Tetragonal Li2InSb from first principles

The starting structure is that of LiPb (Pm-3m), with Pb replaced by equal parts of In and Sb in one ordered arrangement.

VASP relaxed the cell in PBEsol, with PBE PAW potentials (Li_sv, In_d, Sb), a 520 eV cutoff, Gaussian smearing of 0.1 eV. A copy was also relaxed with the machine-learned potential PET-OMat-S and SCAN (VASP).

Computing times, on virtual CPUs of a shared server
Method | k-points | One run
PBEsol (VASP) | 11×11×5 | 47 s on 1 CPU
SCAN (VASP) | 11×11×5 | 5.6 min on 1 CPU
PET-OMat-S | n/a | under 1 s on 1 CPU
One run is the wall time to compute the 4-atom cell from scratch, at fixed geometry with those k-points, plus any analysis of its bands, orbitals and charges, which differs between methods.

A machine-learned potential finds that this structure, once disturbed, distorts and gains at least 5 meV per atom. The density of states is a broadened average over interpolated bands, and can be 20% or more from the value at the Fermi level itself. PBEsol: This metal's shear constants change too much with the k-mesh or smearing to give. The Fermi velocity is from interpolated bands, which at times puts it 10 to 20% too low. A review of the runs doubts the volume per atom from PBEsol (VASP) and SCAN (VASP), as the k-mesh, or the interpolation on it, may be too coarse.

The crystal is tetragonal (P4/mmm). Its primitive cell in extended XYZ format, in Å:
4
Lattice="-3.3635 0 0 0 -3.3635 0 0 0 6.9974" pbc="T T T"
Li 0 0 5.207
Li 0 0 1.791
In -1.682 -1.682 0
Sb -1.682 -1.682 3.499

Property | PBEsol | PET-OMat-S | SCAN
Formation energy (eV/atom) | −0.359 | −0.331 | −0.418
Volume per atom (Å³) | 19.79 | 20.54 | 19.87
Bulk modulus (GPa) | n/a | 37 | n/a
Density of states at E_F (states/eV per atom) | 0.29 | n/a | 0.28
Highest phonon at Γ (cm⁻¹) | 284 | 279 | n/a
Mean Fermi velocity (10⁵ m/s) | 10.3 | n/a | 11.1

It has no band gap in PBEsol, and the states at the Fermi level are mainly In p and Sb p.

At 0 K, PET-OMat-S finds it unstable, with imaginary vibration in a supercell of 16 atoms (down to 53i cm⁻¹).